Relaxed structures: KCoF3

A uniaxial stress strained KCoF3 along [110]. Positive strain is tensile. Indices refer to the conventional cell of the ordered crystal (P4/mmm). The atoms and the rest of the lattice relaxed, so that the only stress is the imposed one.

KCoF3 (P4/mmm), -0.8% uniaxial strain along [110], spin-polarized, relaxed in PBEsol (Quantum ESPRESSO):
{"group": "Cmmm", "cell": {"a": 5.613, "b": 5.68, "c": 8.13}, "sites": [["Co", "2a", 0, 0, 0], ["Co", "2d", 0, 0, 0.5], ["F", "4e", 0.25, 0.25, 0], ["F", "4f", 0.25, 0.25, 0.5], ["F", "4k", 0, 0, 0.25], ["K", "4l", 0, 0.5, 0.2499]]}

KCoF3 (P4/mmm), +0.8% uniaxial strain along [110], spin-polarized, relaxed in PBEsol (Quantum ESPRESSO):
{"group": "Cmmm", "cell": {"a": 5.638, "b": 5.704, "c": 4.053}, "sites": [["Co", "2a", 0, 0, 0], ["F", "2d", 0, 0, 0.5], ["F", "4e", 0.25, 0.25, 0], ["K", "2c", 0, 0.5, 0.5]]}

KCoF3 (P4/mmm), +1.6% uniaxial strain along [110], spin-polarized, relaxed in PBEsol (Quantum ESPRESSO):
{"group": "Cmmm", "cell": {"a": 5.618, "b": 5.749, "c": 4.046}, "sites": [["Co", "2a", 0, 0, 0], ["F", "2d", 0, 0, 0.5], ["F", "4e", 0.25, 0.25, 0], ["K", "2c", 0, 0.5, 0.5]]}

KCoF3 (P4/mmm), +1.6% uniaxial strain along [110], other dimensions held, spin-polarized, relaxed in PBEsol (Quantum ESPRESSO):
{"group": "Cmmm", "cell": {"a": 5.659, "b": 5.749, "c": 4.059}, "sites": [["Co", "2a", 0, 0, 0], ["F", "2d", 0, 0, 0.5], ["F", "4e", 0.25, 0.25, 0], ["K", "2c", 0, 0.5, 0.5]]}
